Computed properties of Ba3NbTi2O9 (P4/mmm)

Ba3NbTi2O9 was derived from Ba3TaTi2O9 (P4/mmm; itself made from BaTiO3 by substitution) by replacing Ta by Nb.

How was it computed?
PBE: plane-wave DFT (VASP), gave the structure
SevenNet-0: machine-learned potential, relaxed for itself

Computing times, on virtual CPUs of a shared server
Method | k-points | One run
PBE (VASP) | 8×8×3 | 91 s on 4 CPUs
LAK (VASP) | 8×8×3 | 5.5 min on 4 CPUs
SevenNet-0 | n/a | under 1 s on 1 CPU
One run is the wall time to compute the 15-atom cell from scratch, at fixed geometry with those k-points, plus any analysis of its bands, orbitals and charges, which differs between methods.

The density of states is a broadened average over interpolated bands, and can be 20% or more from the value at the Fermi level itself. In a related crystal, the density of states within 0.4 eV of E_F still moved on a denser k-mesh.

What does the calculation predict?
Property | PBE | SevenNet-0
Formation energy (eV/atom) | −3.058 | −3.028
Volume per atom (Å³) | 13.38 | 13.60
Density of states within 0.4 eV of E_F (states/eV per atom) | 0.19 | n/a

It has no band gap in PBE, and the states at the Fermi level are mainly Ti d and Nb d.

What is known of its stability?
At 0 K, SevenNet-0 finds it unstable, with imaginary vibration at the zone centre (down to 209i cm⁻¹).

Where are the atoms?
Tetragonal, P4/mmm (No. 123), with a = 4.059 Å, c = 12.182 Å
O 4i (0, 1/2, 0.1661), 1a (0, 0, 0), 2g (0, 0, 0.3345), 2e (0, 1/2, 1/2)
Ti 2g (0, 0, 0.1623)
Ba 1c (1/2, 1/2, 0), 2h (1/2, 1/2, 0.3241)
Nb 1b (0, 0, 1/2)